Computed properties of Ta2NbB2 (P4/mbm)

Ta2NbB2 was built from Nb3B2 (P4/mbm) by replacing 66.7% of the Nb by Ta in an ordered pattern.

VASP relaxed the cell in PBE, with PBE PAW potentials (B, Nb_sv, Ta_pv), a 520 eV cutoff, Gaussian smearing of 0.1 eV. A copy was also relaxed with the machine-learned potential PET-OMat-S.

Computing times, on virtual CPUs of a shared server
Method | k-points | One run
PBE (VASP) | 5×5×9 | 1.7 min on 1 CPU
rSCAN (VASP) | 5×5×9 | 4.1 min on 1 CPU
PET-OMat-S | n/a | under 1 s on 1 CPU
One run is the wall time to compute the 10-atom cell from scratch, at fixed geometry with those k-points, plus any analysis of its bands, orbitals and charges, which differs between methods.

The density of states is a broadened average over interpolated bands, and can be 20% or more from the value at the Fermi level itself.

The crystal is tetragonal (P4/mbm). Its primitive cell in extended XYZ format, in Å:
10
Lattice="6.2115 0 0 0 6.2115 0 0 0 3.2931" pbc="T T T"
B 3.77 0.664 0
B 5.547 3.77 0
B 0.664 2.442 0
B 2.442 5.547 0
Nb 0 0 0
Nb 3.106 3.106 0
Ta 5.106 2 1.647
Ta 4.212 5.106 1.647
Ta 2 1.106 1.647
Ta 1.106 4.212 1.647

Formation energy (eV/atom): PBE gives −0.667, PET-OMat-S gives −0.647
Volume per atom (Å³): PBE gives 12.71, PET-OMat-S gives 12.77
Bulk modulus (GPa): PET-OMat-S gives 252
Density of states within 0.4 eV of E_F (states/eV per atom): PBE gives 0.30

It has no band gap in PBE, and the states at the Fermi level are mainly Ta d and Nb d.

At 0 K, PET-OMat-S finds no imaginary vibration in a supercell of 20 atoms.